Computed properties of IrCu5 (C2/m)

IrCu5 was modelled from NiCu5 (C2/m; itself made from Cu by substitution) by replacing Ni by Ir.

We optimised the atoms and lattice with plane-wave PBEsol, keeping the symmetry. For comparison we relaxed it with the machine-learned potential SevenNet-0.

Computing times, on virtual CPUs of a shared Intel Xeon (Granite Rapids) server
Method | k-points | One run
PBEsol | 14×9×14 | 3.2 min on 2 CPUs
r2SCAN | 14×9×14 | 2.9 min on 2 CPUs
SevenNet-0 | n/a | under 1 s on 1 CPU
One run is the wall time to compute the 6-atom cell from scratch, at fixed geometry with those k-points, plus any analysis of its bands, orbitals and charges, which differs between methods.

The density of states is a broadened average over interpolated bands, and can be 20% or more from the value at the Fermi level itself.

The crystal is monoclinic (C2/m). Its primitive cell in extended XYZ format, in Å:
6
Lattice="0 2.5797 0 -1.4986 0 4.1634 6.669 -1.2898 -0.0265" pbc="T T T"
Ir -0.749 0 2.082
Cu 3.412 1.29 2.768
Cu 1.014 1.29 3.464
Cu 0 1.29 0
Cu 4.156 0 0.673
Cu 1.758 0 1.369

At 0 K, SevenNet-0 finds no imaginary vibration in a supercell of 48 atoms. In PBEsol it is unstable against its elements.

Formation energy (eV/atom): PBEsol gives 0.067, SevenNet-0 gives 0.055
Volume per atom (Å³): PBEsol gives 11.92, SevenNet-0 gives 12.38
Bulk modulus (GPa): SevenNet-0 gives 165
Density of states at E_F (states/eV per atom): PBEsol gives 0.58

It has no band gap in PBEsol, and the states at the Fermi level are mainly Ir d, Cu d and Cu s.